Crystal record: Y2Rh2In (Immm)

Y2Rh2In was modelled from Y2Ir2In (Immm) by replacing Ir by Rh.

Method
Structure relaxed by r2SCAN in a DFT program. Relaxed separately: the hybrid HSE06.

Computing times, on virtual CPUs of a shared AMD EPYC server
Method | k-points | One run
r2SCAN | 11×11×11 | 1.9 min on 1 CPU
r2SCAN+D3(BJ) | 11×11×11 | 69 s on 2 CPUs
HISS | 9×9×9 | 47 s on 8 CPUs
HSE06 | 9×9×9 | 40 s on 8 CPUs
One run is the wall time to compute the 5-atom cell from scratch, at fixed geometry with those k-points, plus any analysis of its bands, orbitals and charges, which differs between methods.

The plasma energy is the unscreened one, from the bands' slopes on the Fermi surface, which was sampled on a fine grid of its own, and not on the k-mesh. It is not the plasmon's energy, which is shifted by transitions between bands. Among metals that have been measured, Drude fits to optical data mostly come within 10% of such values for simple and noble metals. They are up to about 40% lower for transition metals and their compounds, and lower still for strongly correlated ones. The mean over directions is a root mean square. The resistivity is only the part that phonons cause in a perfect, ordered crystal, by the Boltzmann equation with harmonic phonons and no thermal expansion. In tests, half of 74 compounds measured 1.1 to 2 times r2SCAN's value, or 1.2 to 2.1 times PBEsol's, in part from their defects. A quarter measured more, carbides often several times as much, and a few about a third less than was computed. The mean over directions is the inverse of the mean conductivity, and is near a polycrystal's value. HSE06 tends to make a metal's bands too wide and its moments too large, so a GGA is often nearer to measurement.

Properties
Property | r2SCAN | HSE06
Formation energy (eV/atom) | −0.858 | −0.961
Volume per atom (Å³) | 21.26 | 21.19
Resistivity from phonons at 300 K (mean over directions), in μΩ cm | 36.4 | n/a
Drude plasma energy (mean over directions), in eV | 3.85 | n/a

It has no band gap in r2SCAN, and the states at the Fermi level are mainly Y d and Rh d. It has none in HISS or HSE06 either.

Stability
At 0 K, r2SCAN finds no imaginary vibration in a supercell of 320 atoms.

Structure
The crystal is orthorhombic (Immm). Its primitive cell in POSCAR format:
Y2Rh2In
1.0
-2.197 2.9447 4.1077
2.197 -2.9447 4.1077
2.197 2.9447 -4.1077
Y In Rh
2 1 2
Direct
0.2955 0.2955 0
0.7045 0.7045 0
0 0.5 0.5
0.2736 0 0.2736
0.7264 0 0.7264